Relaxed structures: Hf2ZrPd4Si4

One point defect at a time was put into Hf2ZrPd4Si4: Hf-on-Pd antisite; Si interstitial; Pd interstitial. The perfect cell has 33 atoms. Its lattice was held, and the atoms relaxed.

Hf2ZrPd4Si4 (C2/m), relaxed in r2SCAN:
{"group": "C2/m", "cell": {"a": 7.856, "b": 13.033, "c": 3.969, "beta": 120.35}, "sites": [["Hf", "4g", 0, 0.3788, 0], ["Pd", "8j", 0.2041, 0.1743, 0.2053], ["Si", "4h", 0, 0.2146, 0.5], ["Si", "4i", 0.185, 0.5, 0.6869], ["Zr", "2c", 0, 0, 0.5]]}

Hf2ZrPd4Si4 (C2/m), relaxed in PBEsol:
{"group": "C2/m", "cell": {"a": 7.807, "b": 12.976, "c": 3.948, "beta": 120.38}, "sites": [["Hf", "4g", 0, 0.3793, 0], ["Pd", "8j", 0.2036, 0.1744, 0.2046], ["Si", "4h", 0, 0.2148, 0.5], ["Si", "4i", 0.1863, 0.5, 0.6878], ["Zr", "2c", 0, 0, 0.5]]}

A neutral Hf-on-Pd antisite in Hf2ZrPd4Si4 (C2/m), 33-atom cell, relaxed in r2SCAN:
33
Lattice="-1.9846 -3.3899 -6.5165 1.9846 3.3899 -6.5165 7.9383 -6.7798 0" pbc="T T T"
Hf 7.95 -5.512 -10.775
Pd 0.029 -1.458 -10.767
Si 5.881 -6.854 -10.172
Si 2.063 -0.113 -10.128
Si 3.998 -3.412 -9.301
Pd 1.967 -4.777 -8.768
Pd 5.994 -4.756 -8.805
Pd 5.954 -1.985 -8.791
Pd 2.002 -2.077 -8.718
Hf 3.938 -6.731 -8.138
Hf 0.031 -0.028 -8.05
Hf 3.971 0.027 -8.064
Si 5.927 -7.972 -6.584
Si 5.93 -5.505 -6.569
Si 2.007 -5.526 -6.494
Zr 0.017 -3.393 -6.496
Zr 3.978 -3.365 -6.514
Zr 7.914 -3.388 -6.51
Si 1.997 -1.237 -6.506
Si 5.957 -1.217 -6.533
Si 1.988 1.257 -6.506
Hf 4.011 -6.742 -4.978
Hf 7.878 -6.738 -4.98
Hf 3.983 -0.023 -4.913
Pd 5.924 -4.681 -4.33
Pd 1.958 -2.026 -4.271
Pd 5.96 -1.963 -4.281
Pd 1.988 -4.785 -4.225
Si 3.955 -3.359 -3.724
Si 5.951 -6.682 -2.848
Si 1.966 -0.05 -2.806
Pd 7.944 -5.417 -2.251
Pd -0.028 -1.377 -2.248

A neutral Hf-on-Pd antisite in Hf2ZrPd4Si4 (C2/m), 33-atom cell, relaxed in PBEsol:
33
Lattice="-1.9742 -3.3675 -6.4881 1.9742 3.3675 -6.4881 7.8969 -6.735 0" pbc="T T T"
Hf 7.914 -5.468 -10.731
Pd 0.027 -1.446 -10.714
Si 5.854 -6.807 -10.133
Si 2.049 -0.115 -10.079
Si 3.974 -3.389 -9.262
Pd 5.962 -4.72 -8.773
Pd 5.92 -1.974 -8.755
Pd 1.958 -4.744 -8.733
Pd 1.99 -2.067 -8.68
Hf 3.922 -6.69 -8.096
Hf 0.029 -0.021 -8.013
Hf 3.948 0.024 -8.02
Si 5.898 -7.925 -6.56
Si 1.999 -5.483 -6.467
Si 5.898 -5.459 -6.543
Zr 0.019 -3.379 -6.463
Zr 7.878 -3.369 -6.484
Zr 3.954 -3.341 -6.486
Si 1.982 -1.238 -6.475
Si 5.926 -1.22 -6.505
Si 1.978 1.256 -6.476
Hf 3.991 -6.702 -4.961
Hf 7.836 -6.693 -4.962
Hf 3.961 -0.025 -4.899
Pd 5.89 -4.648 -4.309
Pd 5.932 -1.953 -4.259
Pd 1.981 -4.752 -4.206
Pd 1.94 -2.015 -4.247
Si 3.933 -3.334 -3.706
Si 5.921 -6.633 -2.832
Si 1.957 -0.051 -2.79
Pd 7.907 -5.383 -2.249
Pd -0.029 -1.362 -2.238

A neutral Si interstitial in Hf2ZrPd4Si4 (C2/m), 33-atom cell, relaxed in r2SCAN:
{"group": "C2/m", "cell": {"a": 7.856, "b": 13.033, "c": 10.439, "beta": 100.15}, "sites": [["Hf", "4g", 0, 0.3762, 0], ["Hf", "8j", 0.1644, 0.1237, 0.6654], ["Pd", "8j", 0.0276, 0.3258, 0.7323], ["Pd", "8j", 0.1325, 0.1669, 0.9309], ["Pd", "8j", 0.1996, 0.1738, 0.403], ["Si", "2a", 0, 0, 0], ["Si", "4h", 0, 0.2856, 0.5], ["Si", "4i", 0.049, 0.5, 0.2378], ["Si", "4i", 0.1241, 0, 0.4484], ["Si", "4i", 0.2309, 0, 0.8854], ["Si", "8j", 0.1716, 0.2173, 0.1669], ["Zr", "2d", 0, 0.5, 0.5], ["Zr", "4i", 0.2017, 0, 0.2072]]}

A neutral Si interstitial in Hf2ZrPd4Si4 (C2/m), 33-atom cell, relaxed in PBEsol:
{"group": "C2/m", "cell": {"a": 7.807, "b": 12.976, "c": 10.379, "beta": 100.08}, "sites": [["Hf", "4g", 0, 0.3766, 0], ["Hf", "8j", 0.164, 0.1232, 0.6654], ["Pd", "8j", 0.0274, 0.3255, 0.7321], ["Pd", "8j", 0.1315, 0.1669, 0.9305], ["Pd", "8j", 0.2001, 0.1739, 0.4028], ["Si", "2a", 0, 0, 0], ["Si", "4h", 0, 0.2854, 0.5], ["Si", "4i", 0.0485, 0.5, 0.2392], ["Si", "4i", 0.1251, 0, 0.4483], ["Si", "4i", 0.2324, 0, 0.8855], ["Si", "8j", 0.1721, 0.2169, 0.1664], ["Zr", "2d", 0, 0.5, 0.5], ["Zr", "4i", 0.2019, 0, 0.2076]]}

A neutral Pd interstitial in Hf2ZrPd4Si4 (C2/m), 33-atom cell, relaxed in r2SCAN:
34
Lattice="-1.9846 -3.3899 -6.5165 1.9846 3.3899 -6.5165 7.9383 -6.7798 0" pbc="T T T"
Pd 7.924 -5.36 -10.736
Pd 0.014 -1.42 -10.736
Si 5.938 -6.768 -10.258
Si 2.001 -0.012 -10.258
Si 3.969 -3.39 -9.346
Pd 2.012 -4.774 -8.803
Pd 5.92 -4.765 -8.81
Pd 2.018 -2.015 -8.81
Pd 5.926 -2.006 -8.803
Hf 3.958 -6.8 -8.134
Hf 0 0 -8.131
Hf 3.98 0.02 -8.134
Si 5.965 -7.841 -6.537
Si 2.071 -5.581 -6.536
Si 5.867 -5.513 -6.537
Zr 0.503 -3.406 -6.536
Zr 3.969 -3.39 -6.536
Zr 7.435 -3.374 -6.536
Si 2.071 -1.267 -6.537
Si 5.868 -1.199 -6.536
Si 1.974 1.061 -6.537
Hf 3.958 -6.8 -4.939
Hf 0 0 -4.942
Hf 3.98 0.02 -4.939
Pd 2.013 -4.774 -4.269
Pd 5.92 -4.765 -4.263
Pd 2.019 -2.015 -4.263
Pd 5.926 -2.006 -4.269
Si 3.969 -3.39 -3.727
Si 5.938 -6.768 -2.815
Si 2.001 -0.011 -2.815
Pd 7.924 -5.36 -2.337
Pd 0.014 -1.42 -2.337
Pd 0 0 -0.021

A neutral Pd interstitial in Hf2ZrPd4Si4 (C2/m), 33-atom cell, relaxed in PBEsol:
34
Lattice="-1.9742 -3.3675 -6.4881 1.9742 3.3675 -6.4881 7.8969 -6.735 0" pbc="T T T"
Pd 7.887 -5.327 -10.692
Pd 0.01 -1.408 -10.692
Si 5.909 -6.723 -10.215
Si 1.988 -0.012 -10.215
Si 3.948 -3.368 -9.307
Pd 2.003 -4.736 -8.766
Pd 5.889 -4.734 -8.772
Pd 2.008 -2.001 -8.772
Pd 5.894 -1.999 -8.766
Hf 3.932 -6.762 -8.094
Hf 0 0 -8.085
Hf 3.964 0.027 -8.094
Si 5.933 -7.79 -6.508
Si 2.068 -5.538 -6.508
Si 5.826 -5.471 -6.508
Zr 0.501 -3.384 -6.508
Zr 3.948 -3.368 -6.508
Zr 7.395 -3.351 -6.508
Si 2.071 -1.264 -6.508
Si 5.829 -1.197 -6.508
Si 1.964 1.055 -6.508
Hf 3.932 -6.762 -4.922
Hf 0 0 -4.931
Hf 3.964 0.027 -4.922
Pd 2.003 -4.736 -4.25
Pd 5.894 -1.999 -4.25
Pd 5.889 -4.734 -4.244
Pd 2.008 -2.001 -4.244
Si 3.948 -3.368 -3.708
Si 5.909 -6.723 -2.801
Si 1.988 -0.012 -2.801
Pd 7.887 -5.327 -2.325
Pd 0.01 -1.408 -2.325
Pd 0 0 -0.021
